Relaxed structures: Cu3AsS4

In Cu3AsS4, one As atom in 4 was replaced by Mg, Ag or Pb. All runs used one cell of 32 atoms, in which the atoms and the lattice relaxed.

Mg substituting for As in Cu3AsS4 (P-43m), 1 in 4, relaxed in r2SCAN (VASP):
{"group": "I-43m", "cell": {"a": 10.532}, "sites": [["As", "6b", 0, 0, 0.5], ["Cu", "24g", 0, 0.249, 0.249], ["Mg", "2a", 0, 0, 0], ["S", "8c", 0.1333, 0.1333, 0.1333], ["S", "24g", 0.1242, 0.3741, 0.3741]]}

Mg substituting for As in Cu3AsS4 (P-43m), 1 in 4, relaxed in PBEsol (VASP):
{"group": "I-43m", "cell": {"a": 10.465}, "sites": [["As", "6b", 0, 0, 0.5], ["Cu", "24g", 0.0007, 0.2492, 0.7508], ["Mg", "2a", 0, 0, 0], ["S", "8c", 0.1342, 0.1342, 0.1342], ["S", "24g", 0.1259, 0.3722, 0.3722]]}

Ag substituting for As in Cu3AsS4 (P-43m), 1 in 4, relaxed in r2SCAN (VASP):
{"group": "I-43m", "cell": {"a": 10.535}, "sites": [["Ag", "2a", 0, 0, 0], ["As", "6b", 0, 0, 0.5], ["Cu", "24g", 0.0032, 0.25, 0.25], ["S", "8c", 0.1348, 0.1348, 0.1348], ["S", "24g", 0.1254, 0.1254, 0.626]]}

Ag substituting for As in Cu3AsS4 (P-43m), 1 in 4, relaxed in PBEsol (VASP):
{"group": "I-43m", "cell": {"a": 10.468}, "sites": [["Ag", "2a", 0, 0, 0], ["As", "6b", 0, 0, 0.5], ["Cu", "24g", 0.0024, 0.25, 0.25], ["S", "8c", 0.1339, 0.1339, 0.1339], ["S", "24g", 0.1274, 0.1274, 0.628]]}

Pb substituting for As in Cu3AsS4 (P-43m), 1 in 4, relaxed in r2SCAN (VASP):
{"group": "I-43m", "cell": {"a": 10.597}, "sites": [["As", "6b", 0, 0, 0.5], ["Cu", "24g", 0.0006, 0.2529, 0.2529], ["Pb", "2a", 0, 0, 0], ["S", "8c", 0.1404, 0.1404, 0.1404], ["S", "24g", 0.1244, 0.1244, 0.6259]]}

Pb substituting for As in Cu3AsS4 (P-43m), 1 in 4, relaxed in PBEsol (VASP):
{"group": "I-43m", "cell": {"a": 10.533}, "sites": [["As", "6b", 0, 0, 0.5], ["Cu", "24g", 0.0001, 0.2528, 0.7472], ["Pb", "2a", 0, 0, 0], ["S", "8c", 0.1412, 0.1412, 0.1412], ["S", "24g", 0.1263, 0.1263, 0.6278]]}
